Relaxed structures: In5Ga2P4As3

In In5Ga2P4As3, one In atom in 10 (site 5 of 5) was replaced by Cd, Sn or Pb. All runs used one cell of 28 atoms, in which the atoms and the lattice relaxed.

In5Ga2P4As3 (Cm), relaxed in HSE06:
{"group": "Cm", "cell": {"a": 18.081, "b": 4.141, "c": 10.169, "beta": 111.98}, "sites": [["As", "2a", 0.0812, 0.5, 0.4782], ["As", "2a", 0.1423, 0, 0.1935], ["As", "2a", 0.4232, 0, 0.0267], ["Ga", "2a", 0.0709, 0.5, 0.7151], ["Ga", "2a", 0.1479, 0, 0.4397], ["In", "2a", 0.0003, 0, 0.9894], ["In", "2a", 0.2166, 0.5, 0.1466], ["In", "2a", 0.2748, 0, 0.8467], ["In", "2a", 0.358, 0.5, 0.5714], ["In", "2a", 0.4332, 0, 0.2908], ["P", "2a", 0.0057, 0, 0.7414], ["P", "2a", 0.2033, 0.5, 0.8865], ["P", "2a", 0.2826, 0, 0.6015], ["P", "2a", 0.3601, 0.5, 0.3225]]}

Cd substituting for In (site 5 of 5) in In5Ga2P4As3 (Cm), 1 in 10, relaxed in r2SCAN:
28
Lattice="-0.0005 -8.2014 -0.0011 -9.0924 -2.0509 -0.002 3.8267 4.0997 -9.4324" pbc="T T T"
In 3.77 -4.079 -9.309
In -5.307 -2.074 -9.302
P -0.29 -2.054 -8.363
P -0.29 2.052 -8.377
In -1.773 -4.104 -7.996
In -1.757 0.002 -7.988
P 2.721 -4.107 -6.971
P 2.716 0.004 -6.974
Ga 1.44 -2.052 -6.737
Ga 1.416 2.051 -6.73
P -2.829 -4.096 -5.678
P -2.847 -0.007 -5.679
In -4.329 -6.142 -5.373
In -4.34 -2.062 -5.377
As 0.35 -6.155 -4.511
As 0.35 -2.049 -4.506
Ga -1.004 -4.121 -4.174
Ga -1.015 0.019 -4.176
P -5.302 -6.157 -3.037
P -5.304 -2.046 -3.04
Cd -6.788 -8.202 -2.771
In -6.755 -4.102 -2.753
As -1.793 -4.102 -1.83
As -1.821 0 -1.835
In -3.393 -6.138 -1.395
In -3.392 -2.063 -1.404
As -7.569 -8.205 -0.27
As -7.586 -4.097 -0.256

Cd substituting for In (site 5 of 5) in In5Ga2P4As3 (Cm), 1 in 10, relaxed in PBEsol:
28
Lattice="-0.0005 -8.1655 -0.0012 -9.0542 -2.0419 -0.0008 3.8119 4.0817 -9.393" pbc="T T T"
In 3.756 -4.059 -9.265
In -5.282 -2.067 -9.257
P -0.288 -2.045 -8.328
P -0.288 2.044 -8.34
In -1.765 -4.086 -7.961
In -1.746 0.002 -7.951
P 2.714 -4.089 -6.939
P 2.708 0.004 -6.942
Ga 1.44 -2.043 -6.71
Ga 1.417 2.042 -6.702
P -2.821 -4.079 -5.657
P -2.839 -0.007 -5.657
In -4.322 -2.053 -5.353
In -4.311 -6.115 -5.35
As 0.356 -6.128 -4.486
As 0.348 -2.04 -4.487
Ga -1.001 -4.103 -4.157
Ga -1.012 0.019 -4.158
P -5.287 -6.139 -3.024
P -5.29 -2.029 -3.027
Cd -6.755 -8.166 -2.765
In -6.723 -4.084 -2.744
As -1.785 -4.083 -1.819
As -1.813 0 -1.822
In -3.384 -6.11 -1.388
In -3.385 -2.055 -1.396
As -7.529 -8.169 -0.285
As -7.551 -4.079 -0.256

Cd substituting for In (site 5 of 5) in In5Ga2P4As3 (Cm), 1 in 10, relaxed in HSE06:
28
Lattice="-0.0045 -8.2479 -0.0012 -9.0621 -2.067 -0.0019 3.8157 4.1247 -9.432" pbc="T T T"
In 3.763 -4.103 -9.315
In -5.281 -2.084 -9.308
P -0.305 -2.065 -8.366
P -0.305 2.063 -8.379
In -1.774 -4.126 -7.995
In -1.758 0.002 -7.989
P 2.714 -4.129 -6.978
P 2.712 0.005 -6.981
Ga 1.435 -2.063 -6.742
Ga 1.413 2.064 -6.735
P -2.825 -4.122 -5.678
P -2.842 -0.008 -5.68
In -4.315 -6.179 -5.371
In -4.323 -2.074 -5.374
As 0.349 -6.191 -4.508
As 0.356 -2.062 -4.5
Ga -0.998 -4.142 -4.165
Ga -1.008 0.016 -4.167
P -5.286 -6.194 -3.037
P -5.287 -2.064 -3.04
Cd -6.751 -8.25 -2.767
In -6.711 -4.129 -2.754
As -1.802 -4.126 -1.822
As -1.827 -0.002 -1.827
In -3.381 -6.174 -1.393
In -3.38 -2.075 -1.401
As -7.558 -8.257 -0.27
As -7.569 -4.125 -0.264

Sn substituting for In (site 5 of 5) in In5Ga2P4As3 (Cm), 1 in 10, relaxed in r2SCAN:
28
Lattice="0.0046 -8.3169 -0.0004 -9.0494 -2.0742 -0.0051 3.8032 4.1558 -9.4731" pbc="T T T"
In 3.753 -4.174 -9.372
In 3.746 0.011 -9.373
P -0.296 -2.077 -8.394
P -0.296 2.077 -8.393
In -1.721 -4.16 -8
In -1.74 0.001 -8.014
P 2.716 -4.157 -7.025
P 2.712 -0.002 -7.026
Ga 1.452 -2.079 -6.781
Ga 1.459 2.077 -6.792
P -2.823 -4.157 -5.693
P -2.823 0.001 -5.695
In -4.302 -6.239 -5.435
In -4.308 -2.076 -5.439
As 0.32 -6.234 -4.574
As 0.346 -2.08 -4.549
Ga -1.012 -4.142 -4.163
Ga -1.01 -0.015 -4.166
P -5.283 -6.219 -3.062
P -5.283 -2.096 -3.064
Sn -6.742 -8.318 -2.757
In -6.771 -4.156 -2.752
As -1.838 -4.157 -1.842
As -1.835 0.001 -1.842
In -3.349 -6.239 -1.377
In -3.353 -2.076 -1.377
As -7.553 -8.31 -0.224
As -7.548 -4.153 -0.247

Sn substituting for In (site 5 of 5) in In5Ga2P4As3 (Cm), 1 in 10, relaxed in PBEsol:
28
Lattice="0.0068 -8.2962 -0.0004 -9.0095 -2.0667 -0.0044 3.7863 4.1445 -9.4256" pbc="T T T"
In 3.743 -4.166 -9.326
In 3.723 0.013 -9.334
P -0.295 -2.072 -8.348
P -0.295 2.071 -8.341
In -1.706 -4.15 -7.958
In -1.726 -0.001 -7.967
P 2.708 -4.144 -6.991
P 2.705 -0.005 -6.992
Ga 1.457 -2.074 -6.751
Ga 1.472 2.072 -6.762
P -2.818 -4.148 -5.666
P -2.81 0.004 -5.664
In -4.282 -6.227 -5.41
In -4.284 -2.067 -5.414
As 0.329 -6.217 -4.548
As 0.344 -2.076 -4.532
Ga -1.004 -4.13 -4.145
Ga -0.997 -0.016 -4.143
P -5.265 -6.207 -3.047
P -5.264 -2.082 -3.049
Sn -6.711 -8.295 -2.745
In -6.747 -4.144 -2.739
As -1.847 -4.146 -1.835
As -1.83 0.001 -1.828
In -3.34 -6.23 -1.366
In -3.345 -2.065 -1.362
As -7.517 -8.283 -0.228
As -7.512 -4.142 -0.24

Sn substituting for In (site 5 of 5) in In5Ga2P4As3 (Cm), 1 in 10, relaxed in HSE06:
28
Lattice="-0.0044 -8.3238 -0.0004 -9.0623 -2.0857 -0.0077 3.8094 4.1634 -9.4636" pbc="T T T"
In 3.753 -4.173 -9.368
In 3.751 0.016 -9.369
P -0.312 -2.079 -8.385
P -0.308 2.079 -8.382
In -1.735 -4.163 -7.995
In -1.749 0.001 -8.008
P 2.721 -4.16 -7.021
P 2.721 -0.002 -7.022
Ga 1.455 -2.079 -6.781
Ga 1.468 2.08 -6.79
P -2.837 -4.165 -5.689
P -2.833 -0.004 -5.693
In -4.313 -6.247 -5.434
In -4.316 -2.082 -5.437
As 0.324 -6.243 -4.556
As 0.348 -2.083 -4.54
Ga -1.018 -4.147 -4.156
Ga -1.013 -0.018 -4.16
P -5.295 -6.231 -3.061
P -5.294 -2.098 -3.063
Sn -6.749 -8.327 -2.759
In -6.777 -4.163 -2.755
As -1.854 -4.162 -1.83
As -1.849 -0.003 -1.831
In -3.363 -6.245 -1.372
In -3.367 -2.08 -1.371
As -7.563 -4.167 -0.254
As -7.57 -8.328 -0.237

Pb substituting for In (site 5 of 5) in In5Ga2P4As3 (Cm), 1 in 10, relaxed in r2SCAN:
28
Lattice="0.0007 -8.3175 -0.0003 -9.0883 -2.0786 -0.0123 3.8137 4.1581 -9.4858" pbc="T T T"
In 3.746 -4.176 -9.365
In -5.315 -2.059 -9.362
P -0.301 -2.073 -8.415
P -0.301 2.072 -8.443
In -1.718 -4.164 -8.009
In -1.759 0.004 -8.038
P 2.703 -4.166 -7.016
P 2.694 0.007 -7.021
Ga 1.43 -2.078 -6.785
Ga 1.416 2.078 -6.807
P -2.829 -4.15 -5.716
P -2.862 -0.01 -5.724
In -4.318 -6.226 -5.452
In -4.34 -2.093 -5.465
As 0.229 -6.239 -4.64
As 0.339 -2.077 -4.546
Ga -1.034 -4.141 -4.175
Ga -1.048 -0.017 -4.192
P -5.246 -6.147 -3.076
P -5.246 -2.172 -3.086
Pb -6.787 -8.321 -2.763
In -6.793 -4.157 -2.766
As -1.791 -4.163 -1.829
As -1.839 0.003 -1.848
In -3.339 -6.22 -1.385
In -3.337 -2.099 -1.405
As -7.581 -4.15 -0.256
As -7.613 -8.322 -0.121

Pb substituting for In (site 5 of 5) in In5Ga2P4As3 (Cm), 1 in 10, relaxed in PBEsol:
28
Lattice="0.0061 -8.2913 -0.0005 -9.0447 -2.0662 -0.0088 3.7968 4.1423 -9.4495" pbc="T T T"
In 3.734 -4.166 -9.328
In -5.285 -2.048 -9.322
P -0.297 -2.065 -8.382
P -0.297 2.065 -8.404
In -1.7 -4.152 -7.977
In -1.743 0.004 -7.998
P 2.7 -4.151 -6.989
P 2.689 0.005 -6.994
Ga 1.436 -2.073 -6.763
Ga 1.426 2.071 -6.782
P -2.815 -4.136 -5.697
P -2.847 -0.005 -5.697
In -4.292 -6.205 -5.432
In -4.313 -2.084 -5.444
As 0.238 -6.216 -4.62
As 0.339 -2.069 -4.533
Ga -1.026 -4.125 -4.156
Ga -1.039 -0.018 -4.169
P -5.225 -6.126 -3.067
P -5.225 -2.161 -3.075
Pb -6.746 -8.293 -2.755
In -6.764 -4.141 -2.753
As -1.788 -4.149 -1.818
As -1.835 0.004 -1.834
In -3.33 -6.202 -1.376
In -3.327 -2.091 -1.393
As -7.54 -4.129 -0.25
As -7.569 -8.288 -0.13

Pb substituting for In (site 5 of 5) in In5Ga2P4As3 (Cm), 1 in 10, relaxed in HSE06:
28
Lattice="0.0021 -8.3147 -0.0007 -9.098 -2.0764 -0.0108 3.8189 4.1556 -9.482" pbc="T T T"
In 3.754 -4.174 -9.364
In -5.312 -2.06 -9.357
P -0.31 -2.072 -8.414
P -0.31 2.071 -8.441
In -1.724 -4.164 -8.01
In -1.765 0.004 -8.033
P 2.714 -4.165 -7.016
P 2.704 0.007 -7.022
Ga 1.432 -2.078 -6.786
Ga 1.416 2.077 -6.805
P -2.835 -4.147 -5.72
P -2.871 -0.01 -5.723
In -4.344 -2.095 -5.462
In -4.32 -6.221 -5.449
As 0.239 -6.237 -4.626
As 0.344 -2.076 -4.538
Ga -1.035 -4.141 -4.172
Ga -1.051 -0.016 -4.187
P -5.246 -6.143 -3.075
P -5.247 -2.172 -3.085
Pb -6.778 -8.318 -2.763
In -6.789 -4.156 -2.765
As -1.793 -4.161 -1.819
As -1.849 0.003 -1.838
In -3.345 -6.214 -1.382
In -3.343 -2.102 -1.402
As -7.59 -4.145 -0.258
As -7.619 -8.318 -0.13
